Relaxed structures: WMoSb2Cl2

In WMoSb2Cl2, every Mo atom was replaced by Cr or Zr. Each began in the structure of WMoSb2Cl2, and the atoms and the lattice relaxed within its symmetry.

WMoSb2Cl2 (P-6m2), unstable to distortion according to a learned potential, relaxed in rev-vdW-DF2 (VASP):
{"group": "P-6m2", "cell": {"a": 3.173, "c": 14.539}, "sites": [["Cl", "2h", "1/3", "2/3", 0.3791], ["Mo", "1f", "2/3", "1/3", 0.5], ["Sb", "2i", "2/3", "1/3", 0.1481], ["W", "1c", "1/3", "2/3", 0]]}
